Relaxed structures: SrZrIn6

The amount of Al in SrZrIn6 was varied, by putting it in place of one In atom (next to 8 In, 2 Sr and 2 Zr) in cells of 32, 16 and 8 atoms. In each cell the atoms and the lattice relaxed.

SrZrIn6 (P4/mmm), relaxed in PBE (VASP):
{"group": "P4/mmm", "cell": {"a": 4.668, "c": 9.403}, "sites": [["In", "1c", 0.5, 0.5, 0], ["In", "1d", 0.5, 0.5, 0.5], ["In", "4i", 0, 0.5, 0.2349], ["Sr", "1b", 0, 0, 0.5], ["Zr", "1a", 0, 0, 0]]}

SrZrIn6 (P4/mmm), relaxed in rVV10 (Quantum ESPRESSO):
{"group": "P4/mmm", "cell": {"a": 4.668, "c": 9.421}, "sites": [["In", "1c", 0.5, 0.5, 0], ["In", "1d", 0.5, 0.5, 0.5], ["In", "4i", 0, 0.5, 0.2357], ["Sr", "1b", 0, 0, 0.5], ["Zr", "1a", 0, 0, 0]]}

SrZrIn6 (P4/mmm), relaxed in LAK (VASP):
{"group": "P4/mmm", "cell": {"a": 4.729, "c": 9.509}, "sites": [["In", "1c", 0.5, 0.5, 0], ["In", "1d", 0.5, 0.5, 0.5], ["In", "4i", 0, 0.5, 0.2334], ["Sr", "1b", 0, 0, 0.5], ["Zr", "1a", 0, 0, 0]]}

Al substituting for In (next to 8 In, 2 Sr and 2 Zr) in SrZrIn6 (P4/mmm), 4.17% Al, relaxed in r2SCAN (VASP):
32
Lattice="0 9.2076 0 -9.2305 0 0 4.6153 4.6038 9.3032" pbc="T T T"
Zr 0 0.043 0.032
In -6.943 2.302 0.02
In -2.287 2.302 0.02
Zr -4.615 4.617 0.013
Zr 0 4.561 0.032
In -6.93 6.906 0.018
In -2.301 6.906 0.018
Zr -4.615 9.195 0.013
Al 0 2.302 2.097
In -4.615 2.302 2.179
In -6.95 4.564 2.199
In -2.28 4.564 2.199
In -4.615 6.906 2.211
In 0 6.906 2.201
In -6.95 9.247 2.199
In -2.28 9.247 2.199
In -6.956 2.302 4.545
In -2.275 2.302 4.545
Sr 0 4.596 4.645
Sr 0 9.216 4.645
Sr -4.615 4.59 4.655
In -2.308 6.906 4.673
In 2.308 6.906 4.673
Sr -4.615 9.221 4.655
In -2.306 4.602 7.12
In 2.306 4.602 7.12
In -4.615 6.906 7.102
In 0 6.906 7.133
In -2.306 9.209 7.12
In 2.306 9.209 7.12
In -4.615 11.51 7.13
In 0 11.51 7.109

Al substituting for In (next to 8 In, 2 Sr and 2 Zr) in SrZrIn6 (P4/mmm), 4.17% Al, relaxed in PBE (VASP):
32
Lattice="0 9.2853 0 -9.309 0 0 4.6545 4.6426 9.3895" pbc="T T T"
Zr 0 0.057 0.038
In -7.001 2.321 0.018
In -2.308 2.321 0.018
Zr -4.655 4.649 0.013
Zr 0 4.586 0.038
In -6.987 6.964 0.02
In -2.322 6.964 0.02
Zr -4.655 9.279 0.013
Al 0 2.321 2.117
In -4.655 2.321 2.2
In -7.01 4.601 2.218
In -2.299 4.601 2.218
In -4.655 6.964 2.223
In 0 6.964 2.212
In -7.01 9.327 2.218
In -2.299 9.327 2.218
In -7.013 2.321 4.61
In -2.296 2.321 4.61
Sr -4.655 4.63 4.696
Sr 0 4.631 4.683
In -2.326 6.964 4.699
In 2.326 6.964 4.699
Sr -4.655 9.298 4.696
Sr 0 9.297 4.683
In -2.326 4.64 7.187
In 2.326 4.64 7.187
In -4.655 6.964 7.166
In 0 6.964 7.196
In -2.326 9.288 7.187
In 2.326 9.288 7.187
In -4.655 11.607 7.204
In 0 11.607 7.182

Al substituting for In (next to 8 In, 2 Sr and 2 Zr) in SrZrIn6 (P4/mmm), 8.33% Al, relaxed in r2SCAN (VASP):
16
Lattice="-4.6142 4.592 0 -4.6142 -4.592 0 4.6142 0 9.2164" pbc="T T T"
Zr -4.614 -4.539 0.043
In -2.326 -2.296 0.038
Zr -4.614 -0.053 0.043
In -2.289 2.296 0.038
Al -4.614 -2.296 2.11
In -6.921 0 2.196
In -2.307 0 2.196
In -4.614 2.296 2.177
In -2.327 -2.296 4.532
In -2.287 2.296 4.532
Sr -4.614 -0.014 4.6
Sr 0 0.014 4.6
In 0 -2.296 7.015
In -2.307 0 7.049
In 2.307 0 7.049
In 0 2.296 7.079

Al substituting for In (next to 8 In, 2 Sr and 2 Zr) in SrZrIn6 (P4/mmm), 8.33% Al, relaxed in PBE (VASP):
16
Lattice="-4.6553 4.6312 0 -4.6553 -4.6312 0 4.6553 0 9.3082" pbc="T T T"
Zr -4.655 -4.57 0.05
In -2.347 -2.316 0.038
Zr -4.655 -0.061 0.05
In -2.308 2.316 0.038
Al -4.655 -2.316 2.123
In -6.983 0 2.209
In -2.328 0 2.209
In -4.655 2.316 2.187
In -2.346 -2.316 4.58
Sr -4.655 -0.018 4.642
Sr 0 0.018 4.642
In -2.309 2.316 4.58
In 0 -2.316 7.088
In -2.328 0 7.126
In 2.328 0 7.126
In 0 2.316 7.161

Al substituting for In (next to 8 In, 2 Sr and 2 Zr) in SrZrIn6 (P4/mmm), 16.7% Al, relaxed in r2SCAN (VASP):
8
Lattice="4.5955 0 0 0 4.5553 0 0 0 9.1838" pbc="T T T"
Zr 0 0 0.081
In 2.298 2.278 0.08
Al 0 2.278 2.112
In 2.298 0 2.201
In 2.298 2.278 4.437
Sr 0 0 4.576
In 2.298 0 7.032
In 0 2.278 7.032

Al substituting for In (next to 8 In, 2 Sr and 2 Zr) in SrZrIn6 (P4/mmm), 16.7% Al, relaxed in PBE (VASP):
8
Lattice="4.6305 0 0 0 4.5887 0 0 0 9.277" pbc="T T T"
Zr 0 0 0.092
In 2.315 2.294 0.08
Al 0 2.294 2.127
In 2.315 0 2.218
In 2.315 2.294 4.488
Sr 0 0 4.613
In 2.315 0 7.105
In 0 2.294 7.107

Al substituting for In (next to 8 In, 2 Sr and 2 Zr) in SrZrIn6 (P4/mmm), 16.7% Al, relaxed in rVV10 (Quantum ESPRESSO):
8
Lattice="4.6278 0 0 0 4.5963 0 0 0 9.3071" pbc="T T T"
Zr 0 0 0.092
In 2.314 2.298 0.076
Al 0 2.298 2.137
In 2.314 0 2.231
In 2.314 2.298 4.505
Sr 0 0 4.633
In 2.314 0 7.123
In 0 2.298 7.124

Al substituting for In (next to 8 In, 2 Sr and 2 Zr) in SrZrIn6 (P4/mmm), 16.7% Al, relaxed in LAK (VASP):
8
Lattice="4.6652 0 0 0 4.6288 0 0 0 9.3853" pbc="T T T"
Zr 0 0 0.1
In 2.333 2.314 0.096
Al 0 2.314 2.153
In 2.333 0 2.254
In 2.333 2.314 4.497
Sr 0 0 4.666
In 2.333 0 7.195
In 0 2.314 7.195
